Relaxed structures: Rb4AuI2Cl

In Rb4AuI2Cl, every Rb atom was replaced by Na, K or Cs. Each began in the structure of Rb4AuI2Cl, and the atoms and the lattice relaxed within its symmetry.

Rb4AuI2Cl (P-1), relaxed in r2SCAN (VASP):
{"group": "P-1", "cell": {"a": 10.051, "b": 10.068, "c": 10.076, "alpha": 60.16, "beta": 60.09, "gamma": 60.06}, "sites": [["Au", "1d", 0.5, 0, 0], ["Au", "1e", 0.5, 0.5, 0], ["Cl", "1b", 0, 0, 0.5], ["Cl", "1f", 0.5, 0, 0.5], ["I", "1a", 0, 0, 0], ["I", "1c", 0, 0.5, 0], ["I", "1g", 0, 0.5, 0.5], ["I", "1h", 0.5, 0.5, 0.5], ["Rb", "2i", 0.2484, 0.7614, 0.2516], ["Rb", "2i", 0.2542, 0.7653, 0.7347], ["Rb", "2i", 0.2586, 0.2311, 0.2598], ["Rb", "2i", 0.2657, 0.2343, 0.7444]]}

Na4AuI2Cl (P-1), relaxed in PBEsol (GPAW):
{"group": "P-1", "cell": {"a": 8.603, "b": 8.61, "c": 8.677, "alpha": 60.35, "beta": 60.44, "gamma": 60.06}, "sites": [["Au", "1c", 0, 0.5, 0], ["Au", "1d", 0.5, 0, 0], ["Cl", "1b", 0, 0, 0.5], ["Cl", "1g", 0, 0.5, 0.5], ["I", "1a", 0, 0, 0], ["I", "1e", 0.5, 0.5, 0], ["I", "1f", 0.5, 0, 0.5], ["I", "1h", 0.5, 0.5, 0.5], ["Na", "2i", 0.2301, 0.2497, 0.2618], ["Na", "2i", 0.2319, 0.754, 0.2681], ["Na", "2i", 0.2327, 0.7583, 0.7419], ["Na", "2i", 0.2375, 0.2624, 0.7467]]}

K4AuI2Cl (P-1), relaxed in PBEsol (GPAW):
{"group": "P-1", "cell": {"a": 9.489, "b": 9.516, "c": 9.538, "alpha": 60.29, "beta": 60.18, "gamma": 60.1}, "sites": [["Au", "1c", 0, 0.5, 0], ["Au", "1d", 0.5, 0, 0], ["Cl", "1b", 0, 0, 0.5], ["Cl", "1f", 0.5, 0, 0.5], ["I", "1a", 0, 0, 0], ["I", "1e", 0.5, 0.5, 0], ["I", "1g", 0, 0.5, 0.5], ["I", "1h", 0.5, 0.5, 0.5], ["K", "2i", 0.2433, 0.7653, 0.2567], ["K", "2i", 0.2464, 0.7662, 0.7338], ["K", "2i", 0.2504, 0.2309, 0.2613], ["K", "2i", 0.2617, 0.2383, 0.7467]]}

Cs4AuI2Cl (P-1), relaxed in PBEsol (GPAW):
{"group": "P-1", "cell": {"a": 10.385, "b": 10.405, "c": 10.415, "alpha": 60.17, "beta": 60.13, "gamma": 60.09}, "sites": [["Au", "1d", 0.5, 0, 0], ["Au", "1f", 0.5, 0, 0.5], ["Cl", "1c", 0, 0.5, 0], ["Cl", "1e", 0.5, 0.5, 0], ["Cs", "2i", 0.2503, 0.2497, 0.7616], ["Cs", "2i", 0.2553, 0.7363, 0.7637], ["Cs", "2i", 0.2599, 0.2577, 0.2316], ["Cs", "2i", 0.2667, 0.7459, 0.2333], ["I", "1a", 0, 0, 0], ["I", "1b", 0, 0, 0.5], ["I", "1g", 0, 0.5, 0.5], ["I", "1h", 0.5, 0.5, 0.5]]}

Cs4AuI2Cl (P-1), held on the lattice of Rb4AuI2Cl, relaxed in r2SCAN (VASP):
{"group": "P-1", "cell": {"a": 10.052, "b": 10.067, "c": 10.077, "alpha": 60.16, "beta": 60.08, "gamma": 60.07}, "sites": [["Au", "1d", 0.5, 0, 0], ["Au", "1e", 0.5, 0.5, 0], ["Cl", "1b", 0, 0, 0.5], ["Cl", "1f", 0.5, 0, 0.5], ["Cs", "2i", 0.2526, 0.7627, 0.2475], ["Cs", "2i", 0.2566, 0.7653, 0.7347], ["Cs", "2i", 0.263, 0.2284, 0.2576], ["Cs", "2i", 0.2698, 0.2302, 0.7463], ["I", "1a", 0, 0, 0], ["I", "1c", 0, 0.5, 0], ["I", "1g", 0, 0.5, 0.5], ["I", "1h", 0.5, 0.5, 0.5]]}

Cs4AuI2Cl (P-1), held on the lattice of Rb4AuI2Cl, relaxed in PBEsol (GPAW):
{"group": "P-1", "cell": {"a": 9.911, "b": 9.942, "c": 9.946, "alpha": 60.23, "beta": 60.12, "gamma": 60.11}, "sites": [["Au", "1d", 0.5, 0, 0], ["Au", "1e", 0.5, 0.5, 0], ["Cl", "1b", 0, 0, 0.5], ["Cl", "1f", 0.5, 0, 0.5], ["Cs", "2i", 0.2529, 0.7625, 0.2472], ["Cs", "2i", 0.2569, 0.7644, 0.7356], ["Cs", "2i", 0.2629, 0.2291, 0.257], ["Cs", "2i", 0.2697, 0.2304, 0.7468], ["I", "1a", 0, 0, 0], ["I", "1c", 0, 0.5, 0], ["I", "1g", 0, 0.5, 0.5], ["I", "1h", 0.5, 0.5, 0.5]]}
